Relaxed structures from a DFT study of interstitial Cr in ZrO2 (Pca21)

They can include metastable forms and reference structures, such as a clean host or a free molecule. Learned potentials proposed many of the starting structures, and made any amorphous part.

A periodic cell (CrO64Zr32, charge +4, net moment 2 μB), relaxed in DD-RSH-CAM:
97
Lattice="10.5722 0 0 5.2861 -10.1442 0 5.2861 0 -10.1948" pbc="T T T"
Zr 18.736 -6.157 -10.171
Zr 13.314 -6.039 -10.174
Zr 10.763 -3.816 -10.173
Zr 10.718 -8.929 -10.143
Zr 8.032 -1.449 -10.114
Zr 13.517 -1.254 -10.13
Zr 16.648 -8.881 -10.038
Cr 13.897 -8.799 -10.048
O 12.604 -9.818 -9.166
O 15.094 -9.948 -9.083
O 17.798 -10.089 -8.852
O 12.062 -5.139 -8.872
O 17.373 -5.11 -8.88
O 14.717 -5.012 -8.913
O 9.436 -4.871 -8.878
O 15.106 -0.082 -8.927
O 13.946 -7.518 -8.696
O 6.243 -2.598 -8.664
O 8.747 -7.332 -8.53
O 11.408 -2.698 -8.5
O 11.341 -7.836 -8.35
O 14.087 -2.374 -8.441
O 8.755 -2.214 -8.419
O 16.772 -7.764 -8.33
Zr 10.372 -6.27 -7.604
Zr 15.733 -6.229 -7.588
Zr 7.811 -3.851 -7.596
Zr 13.025 -3.836 -7.553
Zr 10.454 -1.177 -7.602
Zr 5.146 -1.363 -7.49
Zr 13.014 -8.732 -7.282
Zr 18.473 -8.743 -7.337
O 14.337 -10.041 -6.386
O 6.419 -0.057 -6.446
O 11.683 -0.056 -6.378
O 9.067 -10.089 -6.281
O 6.413 -5.203 -6.334
O 11.686 -5.208 -6.32
O 9.043 -4.942 -6.308
O 14.364 -4.945 -6.344
O 14.8 -7.468 -6.143
O 9.55 -7.486 -6.032
O 6.999 -2.741 -6.01
O 9.734 -2.284 -5.951
O 12.351 -2.799 -5.913
O 17.563 -7.82 -5.756
O 4.406 -2.335 -5.845
O 12.227 -7.801 -5.728
Zr 15.891 -8.953 -5.106
Zr 8.042 -1.235 -5.11
Zr 10.603 -8.995 -5.032
Zr 8.048 -6.231 -4.99
Zr 13.317 -6.202 -5.027
Zr 5.395 -3.896 -5.027
Zr 10.641 -3.872 -5.049
Zr 13.293 -1.254 -5.027
O 6.665 -0.192 -3.874
O 11.918 -0.174 -3.873
O 14.589 -10.004 -3.827
O 11.967 -5.265 -3.771
O 6.706 -5.198 -3.774
O 9.373 -4.975 -3.775
O 14.614 -4.926 -3.809
O 9.293 -10.004 -3.732
O 13.988 -7.339 -3.413
O 11.312 -2.827 -3.377
O 8.66 -2.285 -3.434
O 11.266 -7.971 -3.293
O 5.981 -7.912 -3.32
O 8.665 -7.339 -3.323
O 6.012 -2.823 -3.318
O 3.371 -2.251 -3.319
Zr 7.65 -8.995 -2.678
Zr 13.063 -8.999 -2.617
Zr 13.017 -3.902 -2.572
Zr 5.102 -6.263 -2.511
Zr 10.425 -6.339 -2.505
Zr 7.778 -3.85 -2.523
Zr 5.124 -1.21 -2.512
Zr 10.383 -1.184 -2.543
O 9.137 -4.955 -1.259
O 3.843 -4.867 -1.268
O 6.494 -0.157 -1.274
O 1.056 -0.083 -1.318
O 8.851 -9.986 -1.187
O 14.355 -9.987 -1.244
O 11.734 -5.271 -1.223
O 6.488 -5.208 -1.232
O 12.641 -7.785 -0.915
O 12.421 -2.891 -0.884
O 9.816 -2.302 -0.874
O 7.305 -7.882 -0.759
O 4.641 -7.24 -0.766
O 7.2 -2.831 -0.793
O 4.504 -2.204 -0.776
O 9.859 -7.57 -0.673
Zr 10.749 -3.891 -0.002

A periodic cell (CrO64Zr32, charge +3, net moment 3 μB), relaxed in DD-RSH-CAM:
97
Lattice="10.5722 0 0 5.2861 -10.1442 0 5.2861 0 -10.1948" pbc="T T T"
Zr 18.733 -6.161 -10.183
Zr 13.308 -6.054 -10.175
Zr 10.758 -3.823 -10.178
Zr 8.059 -1.401 -10.152
Zr 10.756 -8.924 -10.145
Zr 13.522 -1.239 -10.14
Zr 16.634 -8.881 -10.034
Cr 13.939 -8.785 -10.043
O 15.124 -10.008 -9.094
O 12.596 -9.85 -9.135
O 15.121 -0.088 -8.952
O 17.825 -10.066 -8.868
O 12.039 -5.153 -8.874
O 17.353 -5.145 -8.895
O 14.692 -4.958 -8.912
O 9.415 -4.864 -8.887
O 13.935 -7.43 -8.623
O 6.184 -2.672 -8.609
O 8.732 -7.313 -8.519
O 11.383 -2.72 -8.483
O 11.322 -7.845 -8.352
O 14.041 -2.332 -8.413
O 8.72 -2.215 -8.417
O 16.747 -7.786 -8.304
Zr 10.368 -6.256 -7.614
Zr 15.69 -6.23 -7.607
Zr 7.78 -3.86 -7.611
Zr 13.02 -3.842 -7.566
Zr 10.432 -1.191 -7.599
Zr 5.135 -1.358 -7.499
Zr 18.472 -8.74 -7.351
Zr 13.009 -8.739 -7.327
O 14.337 -10.031 -6.399
O 14.351 -4.944 -6.35
O 6.42 -0.075 -6.434
O 11.693 -0.074 -6.381
O 9.074 -10.082 -6.31
O 6.404 -5.214 -6.338
O 11.68 -5.213 -6.324
O 9.044 -4.935 -6.319
O 14.854 -7.441 -6.084
O 9.575 -7.469 -6.027
O 7.026 -2.761 -5.981
O 12.363 -2.814 -5.899
O 9.741 -2.271 -5.922
O 4.42 -2.325 -5.835
O 12.257 -7.814 -5.737
O 17.605 -7.849 -5.731
Zr 15.907 -8.954 -5.107
Zr 8.038 -1.223 -5.111
Zr 10.618 -8.99 -5.048
Zr 8.051 -6.225 -4.995
Zr 13.323 -6.209 -5.027
Zr 5.402 -3.893 -5.022
Zr 10.648 -3.875 -5.046
Zr 13.295 -1.245 -5.046
O 6.665 -0.188 -3.867
O 11.925 -0.185 -3.861
O 9.294 -9.995 -3.779
O 14.591 -9.997 -3.84
O 11.972 -5.258 -3.78
O 6.71 -5.2 -3.775
O 9.371 -4.969 -3.782
O 14.622 -4.929 -3.811
O 13.973 -7.327 -3.387
O 11.297 -2.838 -3.355
O 8.648 -2.264 -3.411
O 11.267 -7.968 -3.301
O 5.968 -7.924 -3.32
O 8.665 -7.332 -3.323
O 6 -2.826 -3.3
O 3.359 -2.244 -3.325
Zr 7.669 -8.999 -2.658
Zr 13.064 -9 -2.615
Zr 13.019 -3.895 -2.571
Zr 5.108 -6.275 -2.51
Zr 10.416 -6.344 -2.5
Zr 7.766 -3.837 -2.518
Zr 5.094 -1.177 -2.503
Zr 10.383 -1.176 -2.544
O 8.863 -10.066 -1.28
O 14.364 -9.988 -1.266
O 9.133 -4.956 -1.264
O 3.841 -4.871 -1.274
O 6.501 -0.16 -1.269
O 1.064 -0.097 -1.304
O 11.742 -5.267 -1.238
O 6.48 -5.199 -1.239
O 12.649 -7.798 -0.906
O 12.437 -2.891 -0.86
O 9.826 -2.295 -0.861
O 7.292 -7.853 -0.794
O 4.641 -7.237 -0.755
O 7.216 -2.84 -0.767
O 4.522 -2.227 -0.784
O 9.894 -7.53 -0.681
Zr 10.747 -3.9 -0.01
